Relaxed structures: BaSr2Ti3O9

In BaSr2Ti3O9, one Ti atom in 9 (site 1 of 2) was replaced by V or Sb. All runs used one cell of 45 atoms, in which the atoms and the lattice relaxed.

V substituting for Ti (site 1 of 2) in BaSr2Ti3O9 (P-3m1), 1 in 9, spin-polarized, relaxed in PBE:
{"group": "R-3", "cell": {"a": 9.697, "c": 20.553}, "sites": [["Ba", "3a", 0, 0, 0], ["Ba", "6c", 0, 0, 0.3338], ["O", "9e", 0, 0.5, 0], ["O", "18f", 0.0002, 0.5015, 0.3334], ["O", "18f", 0.0002, 0.1649, 0.5536], ["O", "18f", 0.0009, 0.1692, 0.2212], ["O", "18f", 0.0011, 0.8324, 0.1125], ["Sr", "18f", 0.0002, 0.6683, 0.5546], ["Ti", "6c", 0, 0, 0.1662], ["Ti", "18f", 0.0002, 0.6678, 0.7226], ["V", "3b", 0, 0, 0.5]]}

Sb substituting for Ti (site 1 of 2) in BaSr2Ti3O9 (P-3m1), 1 in 9, spin-polarized, relaxed in PBE:
{"group": "R-3", "cell": {"a": 9.762, "c": 20.683}, "sites": [["Ba", "3a", 0, 0, 0], ["Ba", "6c", 0, 0, 0.3323], ["O", "9e", 0, 0.5, 0], ["O", "18f", 0.0001, 0.8314, 0.7786], ["O", "18f", 0.0005, 0.4985, 0.6658], ["O", "18f", 0.0008, 0.1681, 0.8879], ["O", "18f", 0.0037, 0.1704, 0.5544], ["Sb", "3b", 0, 0, 0.5], ["Sr", "18f", 0.0009, 0.664, 0.5547], ["Ti", "6c", 0, 0, 0.1649], ["Ti", "18f", 0.0041, 0.6617, 0.3883]]}
